Crystal record: Ca2SrUO6 (R-3)

This crystal was derived from Ba2SrUO6 (R-3) by replacing Ba by Ca.

The geometry is from r2SCAN (our DFT code, 500 eV cutoff) under symmetry constraints. Single-point runs followed with the hybrid HSE06 (our DFT code). Values from PBEsol (our DFT code) follow a separate relaxation.

Computing times, on virtual CPUs of a shared AMD EPYC server
Method | k-points | One run
r2SCAN (our DFT code) | 5×5×5 | 23 s on 1 CPU
PBEsol (our DFT code) | 5×5×5 | 10 s on 1 CPU
r2SCAN (our DFT code, second run) | 5×5×5 | 31 s on 1 CPU
TASK (VASP) | 5×5×5 | not given
HSE06 (our DFT code) | 3×3×3 | 44 s on 2 CPUs
DD-r2SCANH (VASP) | 3×3×3 | not given
One run is the wall time to compute the 10-atom cell from scratch, at fixed geometry with those k-points, plus any analysis of its bands, orbitals and charges, which differs between methods. One run of DD-r2SCANH (VASP) leaves out the run for its permittivity.

Spin-orbit coupling is left out of the properties listed below, though it is strong in a 5f shell. Spin-orbit coupling splits 5f bands by about 1 eV, so the gaps, masses and densities of states of a method without it are rough.

data_Ca2SrUO6
_symmetry_space_group_name_H-M 'R-3'
_symmetry_Int_Tables_number 148
_cell_length_a 6.022
_cell_length_b 6.022
_cell_length_c 15.073
_cell_angle_alpha 90
_cell_angle_beta 90
_cell_angle_gamma 120
loop_
_atom_site_label
_atom_site_fract_x
_atom_site_fract_y
_atom_site_fract_z
O1 0.0571 0.3976 0.2526
Sr1 0 0 0
Ca1 0 0 0.2858
U1 0 0 0.5

Sr has 6 O at 2.50 Å; Ca has 6 O at 2.30 to 2.54 Å; U has 6 O at 2.09 Å.

At 0 K, r2SCAN finds no imaginary vibration at the zone centre.

Band gap (eV): r2SCAN gives 2.53, HSE06 gives 4.20, PBEsol gives 2.33
Formation energy (eV/atom): r2SCAN gives −3.330, PBEsol gives −3.139
Volume per atom (Å³): r2SCAN gives 15.78, PBEsol gives 15.52
Mean static permittivity: r2SCAN gives 11.7, PBEsol gives 12.3
Bulk modulus (GPa): PBEsol gives 100
Long-wavelength refractive index: r2SCAN gives 1.92, PBEsol gives 2.00

In r2SCAN the gap is nearly direct. The hybrid DD-r2SCANH in the program VASP disagrees on the band gap, giving 5.37 eV.